Relaxed structures: GaSe

In GaSe, every Se atom was replaced by S or Te. Each began in the structure of GaSe, and the atoms and the lattice relaxed within its symmetry.

GaTe (R3m), held on the lattice of GaSe, relaxed in PBE+D3(BJ) (VASP):
{"group": "R3m", "cell": {"a": 3.773, "c": 23.765}, "sites": [["Ga", "3a", 0, 0, 0.0493], ["Ga", "3a", 0, 0, 0.9501], ["Te", "3a", 0, 0, 0.2258], ["Te", "3a", 0, 0, 0.4408]]}
